Monoclinic Tl6AsSbO6 from first principles

The starting structure is that of Tl3SbS3 (R3m), with half of the Sb replaced by As and S replaced by O in one ordered arrangement.

Structure relaxed by PBE in the program VASP. Also run on that structure: the hybrid HSE06@PBE (GPAW) and r2SCAN+rVV10 (VASP).

Computing times, on virtual CPUs of a shared server
Method | k-points | One run
PBE (VASP) | 4×4×2 | not given
r2SCAN+rVV10 (VASP) | 4×4×2 | not given
HSE06@PBE (GPAW) | 3×3×1 | 2.4 min on 6 CPUs
One run is the wall time to compute the 14-atom cell from scratch, at fixed geometry with those k-points, plus any analysis of its bands, orbitals and charges, which differs between methods.

A machine-learned potential finds that this structure, once disturbed, distorts and gains at least 38 meV per atom. The HSE06@PBE k-mesh misses a band edge, which was reached by a step of 0.13 eV along the PBE bands. Spin-orbit coupling is left out of the properties listed below, though the crystal holds Tl.

data_Tl6AsSbO6
_symmetry_space_group_name_H-M 'Cm'
_symmetry_Int_Tables_number 8
_cell_length_a 6.984
_cell_length_b 9.053
_cell_length_c 10.492
_cell_angle_alpha 90
_cell_angle_beta 101.06
_cell_angle_gamma 90
loop_
_atom_site_label
_atom_site_fract_x
_atom_site_fract_y
_atom_site_fract_z
O1 0.3801 0 0.3084
O2 0.182 0.3453 0.466
O3 0.8769 0 0.8054
O4 0.209 0.1651 0.9682
As1 0.5197 0 0.474
Sb1 0.0279 0 0.9868
Tl1 0.3987 0.294 0.2965
Tl2 0.5148 0 0.0913
Tl3 0.404 0.2028 0.791
Tl4 0.9935 0 0.5904

Property | Method and value
Band gap (eV) | PBE gives 1.29, HSE06@PBE gives 2.00, r2SCAN+rVV10 gives 1.50
Formation energy (eV/atom) | PBE gives −0.848
Volume per atom (Å³) | PBE gives 23.25

In PBE the gap is nearly direct; the conduction edge is mainly Tl p and O p. PBE in the program GPAW has no result, as its relaxation didn't settle in 14 steps. The machine-learned potential SevenNet-0 has no result, as it relaxes the crystal to another structure.